Relaxed structures: Sn4Ge7C5

In Sn4Ge7C5, every Sn atom was replaced by Si or Pb. Each began in the structure of Sn4Ge7C5, and the atoms and the lattice relaxed within its symmetry.

Sn4Ge7C5 (Pm), unstable to distortion according to a learned potential, relaxed in PBEsol (GPAW):
{"group": "Pm", "cell": {"a": 5.398, "b": 3.177, "c": 16.824, "beta": 92.9}, "sites": [["C", "1a", 0.2455, 0, 0.7178], ["C", "1a", 0.3901, 0, 0.7933], ["C", "1a", 0.6736, 0, 0.8006], ["C", "1a", 0.6745, 0, 0.184], ["C", "1b", 0.767, 0.5, 0.6391], ["Ge", "1a", 0.1805, 0, 0.2944], ["Ge", "1a", 0.3134, 0, 0.1441], ["Ge", "1a", 0.7216, 0, 0.3016], ["Ge", "1a", 0.8679, 0, 0.7016], ["Ge", "1b", 0.2564, 0.5, 0.8619], ["Ge", "1b", 0.8046, 0.5, 0.8644], ["Ge", "1b", 0.8372, 0.5, 0.1369], ["Sn", "1b", 0.3635, 0.5, 0.632], ["Sn", "1b", 0.4286, 0.5, 0.4129], ["Sn", "1b", 0.5434, 0.5, 0.9966], ["Sn", "1b", 0.9323, 0.5, 0.5189]]}

Si4Ge7C5 (Pm), unstable to distortion according to a learned potential, relaxed in PBEsol (GPAW):
{"group": "Pm", "cell": {"a": 5.231, "b": 3.114, "c": 15.608, "beta": 98.69}, "sites": [["C", "1a", 0.1873, 0, 0.8046], ["C", "1a", 0.4092, 0, 0.1887], ["C", "1a", 0.4743, 0, 0.7958], ["C", "1a", 0.5455, 0, 0.7044], ["C", "1b", 0.0331, 0.5, 0.6254], ["Ge", "1a", 0.4395, 0, 0.3158], ["Ge", "1a", 0.7151, 0, 0.123], ["Ge", "1a", 0.9427, 0, 0.6953], ["Ge", "1a", 0.9699, 0, 0.2961], ["Ge", "1b", 0.0953, 0.5, 0.876], ["Ge", "1b", 0.2039, 0.5, 0.1341], ["Ge", "1b", 0.6397, 0.5, 0.8721], ["Si", "1b", 0.4104, 0.5, 0.6371], ["Si", "1b", 0.4275, 0.5, 0.9995], ["Si", "1b", 0.7324, 0.5, 0.5387], ["Si", "1b", 0.7744, 0.5, 0.3934]]}

Pb4Ge7C5 (Pm), unstable to distortion according to a learned potential, relaxed in PBEsol (GPAW):
{"group": "Pm", "cell": {"a": 5.423, "b": 3.217, "c": 17.627, "beta": 90.98}, "sites": [["C", "1a", 0.2495, 0, 0.7251], ["C", "1a", 0.3928, 0, 0.7938], ["C", "1a", 0.6725, 0, 0.8018], ["C", "1a", 0.6767, 0, 0.1761], ["C", "1b", 0.797, 0.5, 0.6491], ["Ge", "1a", 0.1794, 0, 0.2945], ["Ge", "1a", 0.3082, 0, 0.1523], ["Ge", "1a", 0.7135, 0, 0.2879], ["Ge", "1a", 0.8802, 0, 0.7079], ["Ge", "1b", 0.2459, 0.5, 0.8582], ["Ge", "1b", 0.7905, 0.5, 0.8632], ["Ge", "1b", 0.8356, 0.5, 0.1283], ["Pb", "1b", 0.3808, 0.5, 0.6328], ["Pb", "1b", 0.4318, 0.5, 0.4089], ["Pb", "1b", 0.5091, 0.5, 0.9965], ["Pb", "1b", 0.9367, 0.5, 0.5236]]}

Pb4Ge7C5 (Pm), held on the lattice of Sn4Ge7C5, relaxed in r2SCAN (VASP):
{"group": "Pm", "cell": {"a": 5.409, "b": 3.197, "c": 17.264, "beta": 92.51}, "sites": [["C", "1a", 0.2525, 0, 0.7243], ["C", "1a", 0.4011, 0, 0.7952], ["C", "1a", 0.6608, 0, 0.1799], ["C", "1a", 0.6855, 0, 0.8027], ["C", "1b", 0.7962, 0.5, 0.6475], ["Ge", "1a", 0.1683, 0, 0.2909], ["Ge", "1a", 0.2945, 0, 0.1488], ["Ge", "1a", 0.714, 0, 0.2932], ["Ge", "1a", 0.8823, 0, 0.7068], ["Ge", "1b", 0.2577, 0.5, 0.8581], ["Ge", "1b", 0.8085, 0.5, 0.8646], ["Ge", "1b", 0.8237, 0.5, 0.1345], ["Pb", "1b", 0.3787, 0.5, 0.63], ["Pb", "1b", 0.4207, 0.5, 0.4075], ["Pb", "1b", 0.5282, 0.5, 0.9969], ["Pb", "1b", 0.9274, 0.5, 0.5193]]}

Pb4Ge7C5 (Pm), held on the lattice of Sn4Ge7C5, relaxed in PBEsol (GPAW):
{"group": "Pm", "cell": {"a": 5.398, "b": 3.177, "c": 16.822, "beta": 92.9}, "sites": [["C", "1a", 0.2509, 0, 0.7224], ["C", "1a", 0.4019, 0, 0.7946], ["C", "1a", 0.6649, 0, 0.1834], ["C", "1a", 0.6833, 0, 0.8024], ["C", "1b", 0.7885, 0.5, 0.6431], ["Ge", "1a", 0.1674, 0, 0.2876], ["Ge", "1a", 0.3056, 0, 0.1411], ["Ge", "1a", 0.7113, 0, 0.3006], ["Ge", "1a", 0.88, 0, 0.7044], ["Ge", "1b", 0.2621, 0.5, 0.8607], ["Ge", "1b", 0.8124, 0.5, 0.8655], ["Ge", "1b", 0.843, 0.5, 0.1415], ["Pb", "1b", 0.3714, 0.5, 0.6264], ["Pb", "1b", 0.4022, 0.5, 0.4128], ["Pb", "1b", 0.5421, 0.5, 0.0006], ["Pb", "1b", 0.913, 0.5, 0.5129]]}
